Relaxed structures: La3GaSi

Films of La3GaSi with (010) faces were cut to different thicknesses. Each has the bulk's composition, and bare surfaces. Indices refer to the conventional cell of the ordered crystal (P21/m). The in-plane lattice was held at the bulk's, and all atoms relaxed.

The (010) surface of La3GaSi (P21/m), 4.9 Å film, relaxed in PBEsol:
10
Lattice="7.7982 0.0001 0 -0.0002 6.8757 0 0 0 15.4285" pbc="T T F"
La 0.092 5.307 6.133
La 1.013 1.564 6.363
La 3.894 5.224 6.508
Si 5.931 0.518 7.027
Ga 6.007 3.017 7.046
Ga 1.791 3.859 8.383
Si 1.867 6.357 8.402
La 3.904 1.652 8.92
La 6.785 5.312 9.065
La 7.706 1.569 9.295

The (010) surface of La3GaSi (P21/m), 7.3 Å film, relaxed in PBEsol:
15
Lattice="7.7982 0.0001 0 -0.0002 6.8757 0 0 0 17.857" pbc="T T F"
La 0.326 5.22 6.352
La 1.353 1.596 6.534
Ga 5.95 2.935 6.536
Si 6.032 0.475 6.633
La 3.836 5.264 6.79
La 4.099 1.672 8.928
La 7.425 1.715 8.928
Ga 1.834 3.885 8.928
La 6.376 5.197 8.928
Si 1.797 6.404 8.928
La 3.836 5.264 11.067
Si 6.032 0.475 11.224
La 1.353 1.596 11.323
Ga 5.95 2.935 11.321
La 0.326 5.22 11.505

The (010) surface of La3GaSi (P21/m), 9.7 Å film, relaxed in PBEsol:
20
Lattice="7.7982 0.0001 0 -0.0002 6.8757 0 0 0 20.2854" pbc="T T F"
La 3.834 5.32 6.417
La 1.306 1.564 6.573
La 0.294 5.241 6.579
Ga 6.118 2.984 6.713
Si 6.109 0.508 6.803
Ga 2.125 3.907 8.744
La 4.256 1.734 8.844
Si 2.138 6.428 8.789
La 5.509 5.257 9.059
La 7.591 1.715 9.243
La 0.207 5.161 11.042
La 2.289 1.619 11.226
La 3.542 5.142 11.442
Si 5.66 0.447 11.496
Ga 5.673 2.968 11.541
Si 1.689 6.367 13.482
Ga 1.68 3.892 13.573
La 7.504 1.635 13.706
La 6.492 5.312 13.712
La 3.964 1.556 13.868
